Relaxed structures: VP2S6

In VP2S6, every P atom was replaced by N or Sb. Each began in the structure of VP2S6, and the atoms and the lattice relaxed within its symmetry.

VP2S6 (R3), spin-polarized, relaxed in rev-vdW-DF2 (VASP):
{"group": "R3", "cell": {"a": 5.906, "c": 18.503}, "sites": [["P", "3a", 0, 0, 0.2748], ["P", "3a", 0, 0, 0.3918], ["S", "9b", 0.0113, 0.6961, 0.9158], ["S", "9b", 0.0118, 0.3157, 0.0843], ["V", "3a", 0, 0, 0.9998]]}

VN2S6 (R3), relaxed in rev-vdW-DF2 (VASP):
{"group": "R3", "cell": {"a": 5.484, "c": 16.895}, "sites": [["N", "3a", 0, 0, 0.5907], ["N", "3a", 0, 0, 0.7426], ["S", "9b", 0.0058, 0.6929, 0.7485], ["S", "9b", 0.0232, 0.3562, 0.2518], ["V", "3a", 0, 0, 0.9989]]}

VSb2S6 (R3), relaxed in rev-vdW-DF2 (VASP):
{"group": "R3", "cell": {"a": 6.219, "c": 18.415}, "sites": [["S", "9b", 0.0065, 0.6591, 0.721], ["S", "9b", 0.007, 0.3879, 0.5754], ["Sb", "3a", 0, 0, 0.6285], ["Sb", "3a", 0, 0, 0.8153], ["V", "3a", 0, 0, 0.0005]]}
